Trigonal Ga2InB3P6 from first principles

Ga2InB3P6 was modelled from Ga2AlB3N6 (P3m1; itself made from BN by substitution) by replacing N by P, then replacing Al by In.

Structure relaxed by rev-vdW-DF2 in the program VASP.

Computing times, on virtual CPUs of a shared server
Method | k-points | One run
rev-vdW-DF2 (VASP) | 11×11×2 | 2.8 min on 8 CPUs
One run is the wall time to compute the 12-atom cell from scratch, at fixed geometry with those k-points, plus any analysis of its bands, orbitals and charges, which differs between methods.

A machine-learned potential finds that this structure, once disturbed, distorts and gains at least 135 meV per atom. The density of states is a broadened average over interpolated bands, and can be 20% or more from the value at the Fermi level itself. The formation energy's elemental references include orthorhombic P.

The crystal is trigonal (P3m1). Its primitive cell in POSCAR format:
Ga2InB3P6
1.0
3.3279 0 0
-1.6639 2.882 0
0 0 20.9159
B P In Ga
3 6 1 2
Direct
0 0 0.2317
0 0 0.0664
0 0 0.8957
0.6667 0.3333 0.0647
0.3333 0.6667 0.2325
0.6667 0.3333 0.3869
0.3333 0.6667 0.5695
0.6667 0.3333 0.7263
0.3333 0.6667 0.9152
0 0 0.4743
0 0 0.6432
0 0 0.7938

In rev-vdW-DF2 it is unstable against its elements.

Property | rev-vdW-DF2
Formation energy (eV/atom) | 0.170
Volume per atom (Å³) | 16.72
Density of states within 0.4 eV of E_F (states/eV per atom) | 0.28

It has no band gap in rev-vdW-DF2.